Computed properties of Co4AgFe (Pmm2)

Co4AgFe was derived from Co4PtNi (Pmm2; itself made from Co by substitution) by replacing Ni by Fe, then replacing Pt by Ag.

How was it computed?
PBEsol: plane-wave DFT (VASP), gave the structure
HSE06: hybrid DFT (our DFT code), at the PBEsol geometry

Computing times, on virtual CPUs of a shared AMD EPYC server
Method | k-points | One run
PBEsol (VASP) | 14×11×5 | not given
OFR2 (VASP) | 14×11×5 | not given
LAK (VASP) | 14×11×5 | not given
HSE06 (our DFT code) | 11×9×4 | 85 s on 8 CPUs
PBEsol+DMFT (w2dynamics) | 16×12×6 | not given
One run is the wall time to compute the 6-atom cell from scratch, at fixed geometry with those k-points, plus any analysis of its bands, orbitals and charges, which differs between methods. DMFT's k-points and times are for primitive cells, which can have fewer atoms, and one run covers its bands and all the iterations of its loop.

The anisotropy is the energy with the spins across an axis, as a mean over such directions, less that with them along it. Here that axis is the orthorhombic axis of 7.89 Å. It is the spin-orbit part alone, with no dipolar or shape energy, for a perfectly ordered crystal at 0 K, from the magnetic force theorem on a finer k-mesh than the one listed (in the first method, 25×19×8). In tests on 17 metals, PBEsol gave the measured sign for 16, but came within a factor of two for only 10. HSE06 tends to make a metal's bands too wide and its moments too large, so a GGA is often nearer to measurement. The spins were started parallel, and another order may lie lower.

Where are the atoms?
The crystal is orthorhombic (Pmm2). Its primitive cell in JSON:
{"lattice_angstrom": [[2.5659, 0.0, 0.0], [0.0, 3.456, 0.0], [0.0, 0.0, 7.8895]], "species": ["Co", "Co", "Co", "Co", "Fe", "Ag"], "fractional": [[0.0, 0.0, 0.984], [0.5, 0.5, 0.5343], [0.0, 0.0, 0.6775], [0.5, 0.5, 0.8328], [0.5, 0.5, 0.1354], [0.0, 0.0, 0.3359]]}

What is known of its stability?
At 0 K, PBEsol in our DFT code finds no imaginary vibration at the zone centre. In PBEsol it is unstable against its elements.

What does the calculation predict?
Property | Method and value
Formation energy (eV/atom) | PBEsol gives 0.191
Spin moment per atom (μB) | PBEsol gives 1.52, HSE06 gives 1.79
Volume per atom (Å³) | PBEsol gives 11.66
Magnetocrystalline anisotropy (positive for an easy axis), in meV/atom | PBEsol gives 0.023

It has no band gap in PBEsol, and the states at the Fermi level are mainly Co d. It has none in HSE06 either. r2SCAN in our DFT code has no result, as it relaxes the crystal to another structure. Dynamical mean-field theory (PBEsol+DMFT in w2dynamics; U = 7.3 eV and J = 0.88 eV on Co d; U = 6.6 eV and J = 0.82 eV on Fe d) describes the paramagnet at 600 K. Such results depend on U and J. The paramagnet is a bad metal, in which d electrons of Fe scatter too strongly to form quasiparticles, so it has no mass enhancement. It has unscreened d moments of up to 2.3 μB.